Relaxed structures: ScAlGa2N4

Biaxial strain was applied to ScAlGa2N4 in the (0001) plane. Positive strain is tensile. The atoms and the rest of the lattice relaxed, so that the only stress is the imposed one.

ScAlGa2N4 (R3m), relaxed in vdW-DF (SIESTA):
{"group": "R3m", "cell": {"a": 3.082, "c": 29.962}, "sites": [["Al", "3a", 0, 0, 0.4989], ["Ga", "3a", 0, 0, 0.0005], ["Ga", "3a", 0, 0, 0.751], ["N", "3a", 0, 0, 0.1275], ["N", "3a", 0, 0, 0.3762], ["N", "3a", 0, 0, 0.6263], ["N", "3a", 0, 0, 0.8709], ["Sc", "3a", 0, 0, 0.2488]]}

ScAlGa2N4 (R3m), -0.8% biaxial strain in the (0001) plane, relaxed in PBE (VASP):
{"group": "R3m", "cell": {"a": 3.019, "c": 29.663}, "sites": [["Al", "3a", 0, 0, 0.5014], ["Ga", "3a", 0, 0, 0.249], ["Ga", "3a", 0, 0, 0.9992], ["N", "3a", 0, 0, 0.1295], ["N", "3a", 0, 0, 0.373], ["N", "3a", 0, 0, 0.6237], ["N", "3a", 0, 0, 0.873], ["Sc", "3a", 0, 0, 0.7511]]}

ScAlGa2N4 (R3m), -0.8% biaxial strain in the (0001) plane, relaxed in vdW-DF (SIESTA):
{"group": "R3m", "cell": {"a": 3.057, "c": 30.031}, "sites": [["Al", "3a", 0, 0, 0.5012], ["Ga", "3a", 0, 0, 0.249], ["Ga", "3a", 0, 0, 0.9994], ["N", "3a", 0, 0, 0.1292], ["N", "3a", 0, 0, 0.3736], ["N", "3a", 0, 0, 0.6238], ["N", "3a", 0, 0, 0.8725], ["Sc", "3a", 0, 0, 0.7512]]}

ScAlGa2N4 (R3m), +0.8% biaxial strain in the (0001) plane, relaxed in PBE (VASP):
{"group": "R3m", "cell": {"a": 3.068, "c": 29.508}, "sites": [["Al", "3a", 0, 0, 0.5013], ["Ga", "3a", 0, 0, 0.2491], ["Ga", "3a", 0, 0, 0.9993], ["N", "3a", 0, 0, 0.1293], ["N", "3a", 0, 0, 0.3731], ["N", "3a", 0, 0, 0.6238], ["N", "3a", 0, 0, 0.873], ["Sc", "3a", 0, 0, 0.7511]]}

ScAlGa2N4 (R3m), +0.8% biaxial strain in the (0001) plane, relaxed in vdW-DF (SIESTA):
{"group": "R3m", "cell": {"a": 3.107, "c": 29.895}, "sites": [["Al", "3a", 0, 0, 0.4989], ["Ga", "3a", 0, 0, 0.0004], ["Ga", "3a", 0, 0, 0.751], ["N", "3a", 0, 0, 0.1275], ["N", "3a", 0, 0, 0.3761], ["N", "3a", 0, 0, 0.6263], ["N", "3a", 0, 0, 0.871], ["Sc", "3a", 0, 0, 0.2488]]}

ScAlGa2N4 (R3m), +1.6% biaxial strain in the (0001) plane, relaxed in PBE (VASP):
{"group": "R3m", "cell": {"a": 3.092, "c": 29.432}, "sites": [["Al", "3a", 0, 0, 0.5013], ["Ga", "3a", 0, 0, 0.2492], ["Ga", "3a", 0, 0, 0.9994], ["N", "3a", 0, 0, 0.1292], ["N", "3a", 0, 0, 0.3731], ["N", "3a", 0, 0, 0.6238], ["N", "3a", 0, 0, 0.8729], ["Sc", "3a", 0, 0, 0.7511]]}

ScAlGa2N4 (R3m), +1.6% biaxial strain in the (0001) plane, relaxed in vdW-DF (SIESTA):
{"group": "R3m", "cell": {"a": 3.131, "c": 29.828}, "sites": [["Al", "3a", 0, 0, 0.4989], ["Ga", "3a", 0, 0, 0.0004], ["Ga", "3a", 0, 0, 0.7509], ["N", "3a", 0, 0, 0.1276], ["N", "3a", 0, 0, 0.3761], ["N", "3a", 0, 0, 0.6262], ["N", "3a", 0, 0, 0.8711], ["Sc", "3a", 0, 0, 0.2488]]}

ScAlGa2N4 (R3m), +1.6% biaxial strain in the (0001) plane, other dimensions held, relaxed in PBE (VASP):
{"group": "R3m", "cell": {"a": 3.092, "c": 29.584}, "sites": [["Al", "3a", 0, 0, 0.5013], ["Ga", "3a", 0, 0, 0.2492], ["Ga", "3a", 0, 0, 0.9994], ["N", "3a", 0, 0, 0.1292], ["N", "3a", 0, 0, 0.3731], ["N", "3a", 0, 0, 0.6238], ["N", "3a", 0, 0, 0.8729], ["Sc", "3a", 0, 0, 0.7511]]}

ScAlGa2N4 (R3m), +1.6% biaxial strain in the (0001) plane, other dimensions held, relaxed in vdW-DF (SIESTA):
{"group": "R3m", "cell": {"a": 3.131, "c": 29.962}, "sites": [["Al", "3a", 0, 0, 0.4989], ["Ga", "3a", 0, 0, 0.0003], ["Ga", "3a", 0, 0, 0.7509], ["N", "3a", 0, 0, 0.1276], ["N", "3a", 0, 0, 0.3761], ["N", "3a", 0, 0, 0.6262], ["N", "3a", 0, 0, 0.8711], ["Sc", "3a", 0, 0, 0.2487]]}
